Relaxed structures: Hf2SSe2Te

In a sheet of Hf2SSe2Te, a fraction x of the Hf atoms was replaced by Zr. Every composition used one cell of 12 atoms with 4 of these sites, and the atoms and the in-plane lattice relaxed.

A sheet of Hf2SSe2Te, relaxed in rev-vdW-DF2 (CP2K):
12
Lattice="3.7772 6.5227 0 -7.5544 0 0 0 0 16.3904" pbc="T T F"
Se -5.666 2.157 6.488
Se -1.889 2.157 6.488
S -3.777 5.457 6.681
S 0 5.457 6.681
Hf -3.777 3.305 8.021
Hf 0 3.305 8.021
Hf -1.889 6.481 8.017
Hf 1.889 6.481 8.017
Se -1.889 4.33 9.611
Se 1.889 4.33 9.611
Te -3.777 1.1 9.907
Te 0 1.1 9.907

A sheet of Hf3ZrS2Se4Te2, relaxed in r2SCAN (VASP):
12
Lattice="3.8041 6.5819 0 -7.6082 0 0 0 0 16.4164" pbc="T T F"
Se -5.706 2.176 6.543
Se -1.902 2.206 6.521
S -3.775 5.488 6.701
S -0.029 5.488 6.701
Hf -3.806 3.341 8.038
Hf 0.002 3.341 8.038
Hf -1.902 6.532 8.031
Zr 1.902 6.556 8.011
Se -1.902 4.37 9.599
Se 1.902 4.354 9.593
Te -3.808 1.111 9.894
Te 0.004 1.111 9.894

A sheet of Hf3ZrS2Se4Te2, relaxed in PBEsol (GPAW):
12
Lattice="3.7182 6.4616 0 -7.4365 0 0 0 0 16.4164" pbc="T T F"
Se -5.577 2.132 6.508
Se -1.859 2.153 6.49
S -3.695 5.394 6.671
S -0.023 5.394 6.671
Hf -3.722 3.276 8.035
Hf 0.003 3.276 8.035
Hf -1.859 6.41 8.033
Zr 1.859 6.427 8.005
Se -1.859 4.294 9.637
Se 1.859 4.279 9.632
Te -3.716 1.098 9.922
Te -0.003 1.098 9.922

A sheet of Hf3ZrS2Se4Te2, relaxed in rev-vdW-DF2 (CP2K):
12
Lattice="3.778 6.5398 0 -7.556 0 0 0 0 16.4164" pbc="T T F"
Se -5.667 2.167 6.506
Se -1.889 2.187 6.488
S -3.751 5.451 6.679
S -0.027 5.451 6.679
Hf -3.786 3.322 8.037
Hf 0.008 3.322 8.037
Hf -1.889 6.478 8.019
Zr 1.889 6.532 8.009
Se -1.889 4.349 9.63
Se 1.889 4.318 9.629
Te -3.781 1.102 9.925
Te 0.003 1.102 9.925

A sheet of HfZrSSe2Te, relaxed in r2SCAN (VASP):
12
Lattice="3.812 6.6028 0 -7.6241 0 0 0 0 16.4196" pbc="T T F"
Se -5.718 2.212 6.534
Se -1.906 2.212 6.534
S -3.812 5.488 6.695
S 0 5.488 6.695
Hf -3.812 3.356 8.045
Hf 0 3.356 8.045
Zr -1.906 6.568 8.014
Zr 1.906 6.568 8.014
Se -1.906 4.369 9.603
Se 1.906 4.369 9.603
Te -3.812 1.118 9.9
Te 0 1.118 9.9

A sheet of HfZrSSe2Te, relaxed in PBEsol (GPAW):
12
Lattice="3.7195 6.4726 0 -7.4391 0 0 0 0 16.4196" pbc="T T F"
Se -5.579 2.157 6.507
Se -1.86 2.157 6.507
S -3.72 5.389 6.662
S 0 5.389 6.662
Hf -3.72 3.285 8.042
Hf 0 3.285 8.042
Zr -1.86 6.429 8.012
Zr 1.86 6.429 8.012
Se -1.86 4.291 9.639
Se 1.86 4.291 9.639
Te -3.72 1.102 9.929
Te 0 1.102 9.929

A sheet of HfZrSSe2Te, relaxed in rev-vdW-DF2 (CP2K):
12
Lattice="3.7817 6.5577 0 -7.5634 0 0 0 0 16.4196" pbc="T T F"
Se -5.673 2.195 6.5
Se -1.891 2.195 6.5
S -3.782 5.449 6.669
S 0 5.449 6.669
Hf -3.782 3.336 8.041
Hf 0 3.336 8.041
Zr -1.891 6.524 8.009
Zr 1.891 6.524 8.009
Se -1.891 4.338 9.636
Se 1.891 4.338 9.636
Te -3.782 1.11 9.935
Te 0 1.11 9.935

A sheet of HfZr3S2Se4Te2, relaxed in r2SCAN (VASP):
12
Lattice="3.8248 6.6198 0 -7.6497 0 0 0 0 16.4228" pbc="T T F"
Se -5.758 2.203 6.53
Se -1.891 2.203 6.53
S -3.825 5.536 6.694
S 0 5.503 6.703
Zr -3.825 3.353 8.036
Hf 0 3.367 8.045
Zr -1.916 6.582 8.019
Zr 1.916 6.582 8.019
Se -1.895 4.387 9.607
Se 1.895 4.387 9.607
Te -3.825 1.118 9.907
Te 0 1.119 9.903

A sheet of HfZr3S2Se4Te2, relaxed in PBEsol (GPAW):
12
Lattice="3.7261 6.4765 0 -7.4522 0 0 0 0 16.4228" pbc="T T F"
Se -5.603 2.147 6.499
Se -1.849 2.147 6.499
S -3.726 5.419 6.668
S 0 5.394 6.673
Zr -3.726 3.28 8.033
Hf 0 3.288 8.039
Zr -1.866 6.431 8.018
Zr 1.866 6.431 8.018
Se -1.85 4.296 9.643
Se 1.85 4.296 9.643
Te -3.726 1.105 9.935
Te 0 1.1 9.933

A sheet of HfZr3S2Se4Te2, relaxed in rev-vdW-DF2 (CP2K):
12
Lattice="3.7874 6.5655 0 -7.5748 0 0 0 0 16.4228" pbc="T T F"
Se -5.701 2.183 6.489
Se -1.873 2.183 6.489
S -3.787 5.499 6.661
S 0 5.454 6.679
Zr -3.787 3.309 8.028
Hf 0 3.35 8.041
Zr -1.905 6.522 8.015
Zr 1.905 6.522 8.015
Se -1.872 4.353 9.646
Se 1.872 4.353 9.646
Te -3.787 1.13 9.944
Te 0 1.099 9.947

A sheet of Zr2SSe2Te, relaxed in r2SCAN (VASP):
12
Lattice="3.8371 6.638 0 -7.6743 0 0 0 0 16.4259" pbc="T T F"
Se -5.756 2.194 6.525
Se -1.919 2.194 6.525
S -3.837 5.551 6.702
S 0 5.551 6.702
Zr -3.837 3.366 8.037
Zr 0 3.366 8.037
Zr -1.919 6.597 8.024
Zr 1.919 6.597 8.024
Se -1.919 4.406 9.611
Se 1.919 4.406 9.611
Te -3.837 1.119 9.91
Te 0 1.119 9.91

A sheet of Zr2SSe2Te, relaxed in PBEsol (GPAW):
12
Lattice="3.7316 6.4831 0 -7.4631 0 0 0 0 16.4259" pbc="T T F"
Se -5.597 2.135 6.492
Se -1.866 2.135 6.492
S -3.732 5.426 6.677
S 0 5.426 6.677
Zr -3.732 3.287 8.028
Zr 0 3.287 8.028
Zr -1.866 6.438 8.025
Zr 1.866 6.438 8.025
Se -1.866 4.301 9.646
Se 1.866 4.301 9.646
Te -3.732 1.104 9.94
Te 0 1.104 9.94

A sheet of Zr2SSe2Te, relaxed in rev-vdW-DF2 (CP2K):
12
Lattice="3.7906 6.5777 0 -7.5811 0 0 0 0 16.4259" pbc="T T F"
Se -5.686 2.171 6.48
Se -1.895 2.171 6.48
S -3.791 5.503 6.671
S 0 5.503 6.671
Zr -3.791 3.333 8.031
Zr 0 3.333 8.031
Zr -1.895 6.531 8.018
Zr 1.895 6.531 8.018
Se -1.895 4.368 9.654
Se 1.895 4.368 9.654
Te -3.791 1.115 9.955
Te 0 1.115 9.955
